Relaxed structures: GeHf5N8

Biaxial strain was applied to GeHf5N8 in the (001) plane. Positive strain is tensile. Indices refer to the conventional cell of the ordered crystal (I-4). The atoms and the rest of the lattice relaxed, so that the only stress is the imposed one.

GeHf5N8 (I-4), relaxed in PBE (Quantum ESPRESSO):
{"group": "I-4", "cell": {"a": 7.491, "c": 6.653}, "sites": [["Ge", "2a", 0, 0, 0], ["Hf", "2c", 0, 0.5, 0.25], ["Hf", "8g", 0.1943, 0.7484, 0.6202], ["N", "8g", 0.0311, 0.7458, 0.3776], ["N", "8g", 0.0418, 0.7672, 0.8916]]}

GeHf5N8 (I-4), -2% biaxial strain in the (001) plane, relaxed in PBE (Quantum ESPRESSO):
{"group": "I-4", "cell": {"a": 7.34, "c": 7.715}, "sites": [["Ge", "2a", 0, 0, 0], ["Hf", "2c", 0, 0.5, 0.25], ["Hf", "8g", 0.1281, 0.7527, 0.6291], ["N", "8g", 0.0138, 0.2715, 0.4006], ["N", "8g", 0.0174, 0.213, 0.8594]]}

GeHf5N8 (I-4), -1% biaxial strain in the (001) plane, relaxed in PBE (Quantum ESPRESSO):
{"group": "I-4", "cell": {"a": 7.415, "c": 6.681}, "sites": [["Ge", "2a", 0, 0, 0], ["Hf", "2c", 0, 0.5, 0.25], ["Hf", "8g", 0.1932, 0.7491, 0.6208], ["N", "8g", 0.0345, 0.7493, 0.3733], ["N", "8g", 0.0427, 0.7642, 0.894]]}

GeHf5N8 (I-4), +1% biaxial strain in the (001) plane, relaxed in PBE (Quantum ESPRESSO):
{"group": "I-4", "cell": {"a": 7.565, "c": 6.624}, "sites": [["Ge", "2a", 0, 0, 0], ["Hf", "2c", 0, 0.5, 0.25], ["Hf", "8g", 0.1952, 0.7477, 0.6196], ["N", "8g", 0.0282, 0.7427, 0.3817], ["N", "8g", 0.0415, 0.7697, 0.8898]]}

GeHf5N8 (I-4), +2% biaxial strain in the (001) plane, relaxed in PBE (Quantum ESPRESSO):
{"group": "I-4", "cell": {"a": 7.64, "c": 6.597}, "sites": [["Ge", "2a", 0, 0, 0], ["Hf", "2c", 0, 0.5, 0.25], ["Hf", "8g", 0.1952, 0.7471, 0.6192], ["N", "8g", 0.0253, 0.7398, 0.3853], ["N", "8g", 0.0407, 0.772, 0.8882]]}

GeHf5N8 (I-4), +2% biaxial strain in the (001) plane, other dimensions held, relaxed in PBE (Quantum ESPRESSO):
{"group": "I-4", "cell": {"a": 7.64, "c": 6.653}, "sites": [["Ge", "2a", 0, 0, 0], ["Hf", "2c", 0, 0.5, 0.25], ["Hf", "8g", 0.1935, 0.7472, 0.6195], ["N", "8g", 0.0242, 0.7389, 0.3864], ["N", "8g", 0.0393, 0.773, 0.8862]]}
